Relaxed structures: TiGeO4

In TiGeO4, one Ti atom in 4 was replaced by Al or Bi. All runs used one cell of 24 atoms, in which the atoms and the lattice relaxed.

Al substituting for Ti in TiGeO4 (Pnc2), 1 in 4, spin-polarized, relaxed in PBE (VASP):
24
Lattice="-4.8833 4.4656 0 4.8849 4.4671 0 -0.0008 -4.4663 -5.4468" pbc="T T T"
O 1.611 -1.047 -4.851
O 3.274 1.048 -4.851
O -1.651 1.058 -4.837
O 1.652 3.408 -4.837
Ti -0.002 0.044 -4.469
Ti 0.003 4.422 -4.469
Ge -2.485 2.24 -3.57
Ge 2.486 2.226 -3.57
O -0.826 -1.243 -3.356
O -4.058 1.242 -3.356
O 0.88 1.256 -3.367
O -0.879 3.21 -3.367
O -1.618 1.178 -2.12
O -3.28 3.265 -2.11
O 1.619 3.288 -2.12
O -1.602 5.666 -2.11
Al 0.001 6.7 -1.852
Ti 0 2.233 -1.74
Ge -2.441 4.466 -0.922
Ge 2.443 4.467 -0.862
O 0.852 0.97 -0.657
O 4.045 3.449 -0.655
O -0.851 3.496 -0.657
O 0.841 5.485 -0.655

Bi substituting for Ti in TiGeO4 (Pnc2), 1 in 4, spin-polarized, relaxed in PBE (VASP):
24
Lattice="-5.0107 4.6551 0 4.9386 4.5767 0 0.0361 -4.6159 -5.539" pbc="T T T"
O -1.595 1.108 -4.987
O 1.559 3.508 -4.987
O 1.657 -1.153 -4.874
O 3.318 1.114 -4.874
Ti 0.074 -0.063 -4.526
Ti -0.11 4.679 -4.526
Ge -2.418 2.317 -3.717
Ge 2.382 2.299 -3.717
O -0.973 -1.235 -3.499
O -4.002 1.275 -3.499
O 0.812 1.298 -3.435
O -0.848 3.318 -3.435
O 3.184 1.097 -2.222
O -1.67 1.268 -2.157
O 1.633 3.348 -2.157
O -3.22 3.519 -2.222
Ti -0.018 2.308 -1.721
Bi -0.054 6.924 -1.724
Ge 2.451 4.596 -0.962
Ge -2.523 4.636 -0.845
O 0.855 1.009 -0.672
O -0.891 3.607 -0.672
O 3.954 3.724 -0.517
O 0.949 5.468 -0.517
